Computed properties of K2CaCdBi2 (P-4m2)

This crystal was derived from K2CaCdSb2 (P-4m2) by replacing Sb by Bi.

Method
The geometry is from r2SCAN (VASP, 450 eV cutoff) under symmetry constraints. Single-point runs followed with the hybrid HSE06 (VASP).

Computing times, on virtual CPUs of a shared Intel Xeon server
Method | k-points | One run
r2SCAN (VASP) | 6×6×3 | 2.7 min on 1 CPU
r2SCAN+rVV10 (VASP) | 6×6×3 | 4.6 min on 1 CPU
SCAN+rVV10 (VASP) | 6×6×3 | 3.7 min on 1 CPU
HSE06 (VASP) | 3×3×2 | 2.8 min on 2 CPUs
HSEsol (VASP) | 3×3×2 | 2.7 min on 2 CPUs
One run is the wall time to compute the 6-atom cell from scratch, at fixed geometry with those k-points, plus any analysis of its bands, orbitals and charges, which differs between methods.

Spin-orbit coupling is left out of the properties listed below, though the crystal holds Bi. For the thermal conductivity, force constants were fitted to randomly displaced supercells, with k-meshes of their own, for the phonons' Boltzmann equation with three-phonon, four-phonon and isotope scattering. The crystal is perfect, ordered and at its 0 K volume, and conduction and scattering by electrons are left out. With r2SCAN or PBEsol, half of about 90 measured crystals came within a fifth and nine in ten within a factor of 2, not counting the softest and most anharmonic, for which no value is given. Heat that tunnels between modes is added, by Wigner's formula. Where no program gave Born charges under r2SCAN, PBEsol's were used, which in eleven tests changed a value by up to 4%. A random alloy can conduct several times less than an ordered one, and tens of times less if its masses differ widely. A learned potential lacks long-range dipole forces, and is typically 10 to 25% from DFT.

Structure
The crystal is tetragonal (P-4m2). Its primitive cell in JSON:
{"lattice_angstrom": [[5.0601, 0.0, 0.0], [0.0, 5.0601, 0.0], [0.0, 0.0, 8.55]], "species": ["K", "K", "Ca", "Cd", "Bi", "Bi"], "fractional": [[0.0, 0.5, 0.3511], [0.5, 0.0, 0.6489], [0.0, 0.0, 0.0], [0.5, 0.5, 0.0], [0.0, 0.5, 0.7838], [0.5, 0.0, 0.2162]]}

Properties
Band gap (eV): r2SCAN gives 0.52, HSE06 gives 0.66
Formation energy (eV/atom): r2SCAN gives −0.698
Volume per atom (Å³): r2SCAN gives 36.49
Mean lattice thermal conductivity at 300 K (W/(m K)): r2SCAN gives 1.25

In r2SCAN the gap is direct; the valence edge is mainly Bi p; the conduction edge is mainly Cd s and Bi s. All-electron LDA in the program FLEUR disagrees on the band gap, giving 0.07 eV. PBEsol+D3(BJ) in the program GPAW disagrees on the band gap, giving 0.16 eV.

Stability
At 0 K, r2SCAN finds no imaginary vibration at the zone centre.